CdHgBi2As2 (Pm)

This crystal was built from HgBiAs (P3m1) by replacing 50% of the Hg by Cd in an ordered pattern.

Method
The geometry is from PBEsol (420 eV cutoff) under symmetry constraints. Values from the hybrid HSE06, the machine-learned potential PET-OMat-S and r2SCAN follow a separate relaxation.

Computing times, on virtual CPUs of a shared AMD EPYC server
Method | k-points | One run
PBEsol | 7×10×6 | 1.9 min on 1 CPU
r2SCAN | 7×10×6 | 90 s on 1 CPU
HSE06 | 6×8×5 | 80 s on 6 CPUs
PET-OMat-S | n/a | under 1 s on 1 CPU
One run is the wall time to compute the 6-atom cell from scratch, at fixed geometry with those k-points, plus any analysis of its bands, orbitals and charges, which differs between methods.

HSE06 tends to make a metal's bands too wide and its moments too large, so a GGA is often nearer to measurement. The density of states is a broadened average over interpolated bands, and can be 20% or more from the value at the Fermi level itself. A review of the runs doubts the highest phonon at Γ and density of states from r2SCAN, as this method may have relaxed the cell to another structure than the given one.

Structure
The crystal is monoclinic (Pm). Its primitive cell in POSCAR format:
CdHgBi2As2
1.0
0 -0.0241 5.3812
-4.068 0 0
0 -7.0909 0.0312
As Cd Hg Bi
2 1 1 2
Direct
0.6929 0.5 0.8321
0.6889 0 0.3301
0.9825 0 0.0025
0.9975 0.5 0.4973
0.3801 0 0.6744
0.3853 0.5 0.1635

Properties
Property | PBEsol | HSE06 | PET-OMat-S | r2SCAN
Formation energy (eV/atom) | 0.062 | 0.069 | 0.066 | 0.059
Volume per atom (Å³) | 25.87 | 27.53 | 28.53 | 28.07
Bulk modulus (GPa) | 42 | n/a | 32 | n/a
Density of states at E_F (states/eV per atom) | 0.39 | 0.26 | n/a | 0.28
Shear modulus (GPa) | 17 | n/a | 11 | n/a
Debye temperature from elasticity (K) | 152 | n/a | 123 | n/a
Highest phonon at Γ (cm⁻¹) | 156 | n/a | 160 | 170

It has no band gap in PBEsol. It has none in HSE06 either.

Stability
At 0 K, PBEsol finds no imaginary vibration at the zone centre, though r2SCAN finds almost no stiffness against one strain. In PBEsol it is unstable against its elements.